Relaxed structures: Mg2Zn5Te7

One point defect at a time was put into Mg2Zn5Te7: Zn vacancy (site 2 of 3); Te vacancy (site 4 of 4); Mg-on-Te antisite (site 4 of 4). The perfect cell has 28 atoms. Its lattice was held, and the atoms relaxed.

Mg2Zn5Te7 (Imm2), relaxed in r2SCAN:
{"group": "Imm2", "cell": {"a": 4.387, "b": 30.787, "c": 6.225}, "sites": [["Mg", "4d", 0, 0.143, 0.4997], ["Te", "2b", 0, 0.5, 0.7574], ["Te", "4d", 0, 0.0687, 0.7573], ["Te", "4d", 0, 0.217, 0.7591], ["Te", "4d", 0, 0.3582, 0.7288], ["Zn", "2a", 0, 0, 0.5018], ["Zn", "4d", 0, 0.2854, 0.5007], ["Zn", "4d", 0, 0.4311, 0.4999]]}

Mg2Zn5Te7 (Imm2), relaxed in PBEsol:
{"group": "Imm2", "cell": {"a": 4.355, "b": 30.58, "c": 6.183}, "sites": [["Mg", "4d", 0, 0.1431, 0.4997], ["Te", "2b", 0, 0.5, 0.2422], ["Te", "4d", 0, 0.0685, 0.2421], ["Te", "4d", 0, 0.2174, 0.2395], ["Te", "4d", 0, 0.3583, 0.2735], ["Zn", "2a", 0, 0, 0.4989], ["Zn", "4d", 0, 0.2854, 0.4992], ["Zn", "4d", 0, 0.4314, 0.5005]]}

A neutral Zn vacancy (site 2 of 3) in Mg2Zn5Te7 (Imm2), 28-atom cell, spin-polarized, relaxed in r2SCAN:
27
Lattice="4.3869 0 -6.2246 4.3869 0 6.2246 -2.1935 -15.3934 -3.1123" pbc="T T T"
Mg 2.195 -11.019 -6.219
Te 2.203 -4.326 -4.818
Te 2.194 -13.296 -4.6
Te 2.198 -8.705 -4.626
Zn 4.412 -13.36 -3.095
Zn -0.025 -13.347 -3.092
Zn -0.006 -8.762 -3.12
Zn 4.393 -8.808 -3.116
Mg 4.389 -4.375 -3.106
Zn 4.386 0 -3.131
Te 4.396 -11.067 -1.705
Te -0.009 -11.038 -1.712
Te 4.391 -6.688 -1.514
Te -0.003 -6.607 -1.54
Te 4.387 -2.097 -1.488
Mg 2.191 -11.161 -0.005
Zn 2.188 -6.631 -0.008
Zn 6.587 -6.585 -0.004
Zn 2.169 -2.047 0.02
Zn 6.606 -2.034 0.018
Te 2.185 -4.355 1.4
Te 2.194 -13.53 1.589
Te 2.191 -8.787 1.572
Te 2.24 0 1.677
Te 6.529 0 1.683
Mg 4.385 -4.232 3.107
Te 4.387 -1.864 4.702

A neutral Zn vacancy (site 2 of 3) in Mg2Zn5Te7 (Imm2), 28-atom cell, spin-polarized, relaxed in PBEsol (doubtful):
27
Lattice="4.3546 0 -6.1831 4.3546 0 6.1831 -2.1773 -15.2898 -3.0915" pbc="T T T"
Mg 2.179 -10.955 -6.168
Te 2.18 -4.284 -4.796
Te 2.177 -13.236 -4.562
Te 2.181 -8.64 -4.579
Zn 4.353 0 -3.161
Zn -0.053 -13.264 -3.09
Zn 4.406 -13.276 -3.092
Zn 4.36 -8.752 -3.082
Zn -0.004 -8.711 -3.083
Mg 4.356 -4.335 -3.077
Te -0.003 -10.979 -1.71
Te 4.358 -11.006 -1.705
Te -0.001 -6.579 -1.509
Te 4.358 -6.65 -1.488
Te 4.354 -2.054 -1.471
Mg 2.175 -11.09 0.033
Zn 2.174 -6.579 0.008
Zn 6.537 -6.537 0.01
Zn 2.125 -2.026 0.001
Zn 6.583 -2.014 -0.001
Te 2.174 -4.31 1.382
Te 2.178 -13.491 1.525
Te 2.176 -8.711 1.582
Te 2.255 0 1.683
Te 6.451 0 1.685
Mg 4.353 -4.2 3.125
Te 4.355 -1.799 4.617

A neutral Te vacancy (site 4 of 4) in Mg2Zn5Te7 (Imm2), 28-atom cell, relaxed in r2SCAN:
27
Lattice="4.3869 0 -6.2246 4.3869 0 6.2246 -2.1935 -15.3934 -3.1123" pbc="T T T"
Mg 2.147 -10.967 -6.236
Te 2.162 -4.379 -4.816
Te 2.217 -8.665 -4.685
Te 2.258 -13.261 -4.646
Zn 4.763 -8.174 -3.605
Zn 0.088 -13.318 -3.138
Zn 4.465 -13.175 -3.113
Zn 4.39 -0.022 -3.094
Mg 4.298 -4.484 -2.996
Zn 0.534 -8.724 -2.766
Te 4.576 -10.791 -1.967
Te 0.025 -11.036 -1.671
Te 4.421 -15.35 -1.552
Te 4.346 -2.12 -1.486
Te 4.063 -6.776 -1.412
Te -0.133 -6.648 -1.433
Mg 2.424 -11.335 -0.406
Zn 6.299 -6.587 -0.113
Zn 2.159 -2.196 0.043
Zn 6.559 -2.133 -0.004
Zn 1.534 -7.019 0.771
Te 2.099 -4.429 1.496
Te 2.286 -13.254 1.567
Te 2.21 -0.014 1.611
Mg 4.35 -4.411 3.089
Zn 4.432 -0.026 3.106
Te 4.38 -2.121 4.714

A neutral Te vacancy (site 4 of 4) in Mg2Zn5Te7 (Imm2), 28-atom cell, relaxed in PBEsol:
27
Lattice="4.3546 0 -6.1831 4.3546 0 6.1831 -2.1773 -15.2898 -3.0915" pbc="T T T"
Mg 2.112 -10.884 -6.19
Te 2.154 -4.346 -4.801
Te 2.242 -13.181 -4.614
Te 2.22 -8.59 -4.639
Zn 4.745 -8.147 -3.564
Zn 0.088 -13.233 -3.115
Zn 4.435 -13.073 -3.099
Zn 4.358 -0.027 -3.078
Mg 4.269 -4.491 -2.968
Zn 0.514 -8.665 -2.749
Te 4.547 -10.68 -1.996
Te 0.009 -10.97 -1.671
Te 4.391 -15.233 -1.547
Te 4.316 -2.114 -1.481
Te 3.987 -6.773 -1.374
Te -0.142 -6.608 -1.396
Mg 2.41 -11.193 -0.387
Zn 6.229 -6.544 -0.106
Zn 2.149 -2.185 0.043
Zn 6.512 -2.104 -0.009
Zn 1.557 -7.001 0.755
Te 2.088 -4.422 1.468
Te 2.273 -13.155 1.551
Te 2.195 -0.021 1.601
Mg 4.325 -4.383 3.074
Zn 4.403 -0.011 3.079
Te 4.353 -2.091 4.685

A neutral Mg-on-Te antisite (site 4 of 4) in Mg2Zn5Te7 (Imm2), 28-atom cell, relaxed in r2SCAN:
28
Lattice="4.3869 0 -6.2246 4.3869 0 6.2246 -2.1935 -15.3934 -3.1123" pbc="T T T"
Mg 2.365 -11.039 -6.272
Zn 2.244 -15.381 -6.198
Te 2.057 -8.759 -4.712
Te 2.231 -13.276 -4.586
Mg 4.445 -4.335 -3.296
Zn 4.432 -13.279 -3.098
Zn 0.075 -13.255 -2.974
Zn 3.796 -8.99 -2.864
Te -0.194 -6.739 -1.89
Te 4.549 -6.743 -1.821
Te 4.422 -15.385 -1.483
Te 4.383 -11.073 -1.519
Te 4.426 -2.145 -1.545
Te 0.342 -11.067 -1.424
Zn 1.873 -7.621 -0.418
Zn 6.641 -6.636 -0.097
Zn 2.243 -2.149 -0.015
Zn 6.609 -2.106 -0.013
Zn 2.255 -15.233 0.098
Mg 2.455 -10.348 0.554
Te 2.214 -4.552 1.214
Te 6.565 -4.395 1.342
Te 2.268 -0.042 1.649
Te 2.282 -13.079 1.698
Mg 2.265 -7.445 2.254
Zn 3.936 -9.509 2.803
Mg 4.326 -4.273 3.002
Te 4.425 -2.045 4.713

A neutral Mg-on-Te antisite (site 4 of 4) in Mg2Zn5Te7 (Imm2), 28-atom cell, relaxed in PBEsol:
28
Lattice="4.3546 0 -6.1831 4.3546 0 6.1831 -2.1773 -15.2898 -3.0915" pbc="T T T"
Zn 2.227 -15.272 -6.158
Mg 2.366 -10.954 -6.241
Te 2.015 -8.691 -4.659
Te 2.21 -13.185 -4.554
Mg 4.434 -4.296 -3.296
Zn 4.398 -13.188 -3.08
Zn 0.068 -13.164 -2.958
Zn 3.796 -8.926 -2.854
Te -0.2 -6.747 -1.874
Te 4.492 -6.677 -1.768
Te 4.387 -15.279 -1.47
Te 4.345 -11.003 -1.505
Te 4.395 -2.124 -1.532
Te 0.38 -10.994 -1.418
Zn 1.937 -7.545 -0.441
Zn 6.593 -6.595 -0.084
Zn 2.219 -2.138 -0.019
Zn 6.558 -2.088 -0.008
Zn 2.234 -15.132 0.096
Mg 2.448 -10.246 0.588
Te 2.195 -4.569 1.13
Te 6.508 -4.367 1.331
Te 2.248 -0.045 1.635
Te 2.262 -12.985 1.679
Mg 2.179 -7.423 2.252
Zn 3.936 -9.402 2.82
Mg 4.259 -4.276 2.976
Te 4.383 -2.036 4.677
